Relaxed structures: Sn3GeSi2N8

Biaxial strain was applied to Sn3GeSi2N8 in the (010) plane. Positive strain is tensile. Indices refer to the conventional cell of the ordered crystal (Imm2). On the cubic axes of the simpler crystal in which Si and Sn aren't told apart, (010) is of the type {110}. The atoms and the rest of the lattice relaxed, so that the only stress is the imposed one.

Sn3GeSi2N8 (Imm2), -0.8% biaxial strain in the (010) plane, relaxed in PBEsol (VASP):
{"group": "Imm2", "cell": {"a": 5.928, "b": 6.094, "c": 8.425}, "sites": [["Ge", "2a", 0, 0, 0.0086], ["N", "4c", 0.2383, 0, 0.596], ["N", "4c", 0.2486, 0.5, 0.6459], ["N", "4d", 0, 0.2093, 0.3747], ["N", "4d", 0, 0.2773, 0.879], ["Si", "4c", 0.2452, 0, 0.3759], ["Sn", "2b", 0, 0.5, 0.2466], ["Sn", "4d", 0, 0.2499, 0.6259]]}

Sn3GeSi2N8 (Imm2), -1.6% biaxial strain in the (010) plane, relaxed in PBEsol (VASP):
{"group": "Imm2", "cell": {"a": 5.88, "b": 6.122, "c": 8.357}, "sites": [["Ge", "2a", 0, 0, 0.008], ["N", "4c", 0.2381, 0, 0.5968], ["N", "4c", 0.2477, 0.5, 0.6449], ["N", "4d", 0, 0.2084, 0.3738], ["N", "4d", 0, 0.2777, 0.8797], ["Si", "4c", 0.2456, 0, 0.3758], ["Sn", "2b", 0, 0.5, 0.2485], ["Sn", "4d", 0, 0.2496, 0.6259]]}

Sn3GeSi2N8 (Imm2), -2.4% biaxial strain in the (010) plane, relaxed in PBEsol (VASP):
{"group": "Imm2", "cell": {"a": 5.832, "b": 6.152, "c": 8.289}, "sites": [["Ge", "2a", 0, 0, 0.0074], ["N", "4c", 0.2379, 0, 0.5976], ["N", "4c", 0.2467, 0.5, 0.6438], ["N", "4d", 0, 0.2074, 0.3728], ["N", "4d", 0, 0.278, 0.8804], ["Si", "4c", 0.246, 0, 0.3756], ["Sn", "2b", 0, 0.5, 0.2505], ["Sn", "4d", 0, 0.2493, 0.6259]]}

Sn3GeSi2N8 (Imm2), -2.4% biaxial strain in the (010) plane, other dimensions held, relaxed in PBEsol (VASP):
{"group": "Imm2", "cell": {"a": 5.832, "b": 6.069, "c": 8.289}, "sites": [["Ge", "2a", 0, 0, 0.0072], ["N", "4c", 0.2389, 0, 0.5969], ["N", "4c", 0.2482, 0.5, 0.6446], ["N", "4d", 0, 0.2083, 0.3734], ["N", "4d", 0, 0.2769, 0.8802], ["Si", "4c", 0.246, 0, 0.3756], ["Sn", "2b", 0, 0.5, 0.2495], ["Sn", "4d", 0, 0.2496, 0.6259]]}
